Relaxed structures: Hf2VSe6

In Hf2VSe6, every V atom was replaced by Mo, Sn or Ta. Each began in the structure of Hf2VSe6, and the atoms and the lattice relaxed within its symmetry.

Hf2VSe6 (P-3m1), unstable to distortion according to a learned potential, relaxed in rev-vdW-DF2 (VASP) (doubtful):
{"group": "P-3m1", "cell": {"a": 3.617, "c": 18.264}, "sites": [["Hf", "2c", 0, 0, 0.1709], ["Se", "2d", "1/3", "2/3", 0.2604], ["Se", "2d", "1/3", "2/3", 0.5801], ["Se", "2d", "1/3", "2/3", 0.9186], ["V", "1b", 0, 0, 0.5]]}

Hf2SnSe6 (P-3m1), relaxed in rev-vdW-DF2 (VASP):
{"group": "P-3m1", "cell": {"a": 3.774, "c": 18.538}, "sites": [["Hf", "2c", 0, 0, 0.1654], ["Se", "2d", "1/3", "2/3", 0.25], ["Se", "2d", "1/3", "2/3", 0.5879], ["Se", "2d", "1/3", "2/3", 0.919], ["Sn", "1b", 0, 0, 0.5]]}

Hf2TaSe6 (P-3m1), held on the lattice of Hf2VSe6, relaxed in rev-vdW-DF2 (VASP):
{"group": "P-3m1", "cell": {"a": 3.617, "c": 18.262}, "sites": [["Hf", "2c", 0, 0, 0.1677], ["Se", "2d", "1/3", "2/3", 0.2571], ["Se", "2d", "1/3", "2/3", 0.5874], ["Se", "2d", "1/3", "2/3", 0.9214], ["Ta", "1b", 0, 0, 0.5]]}
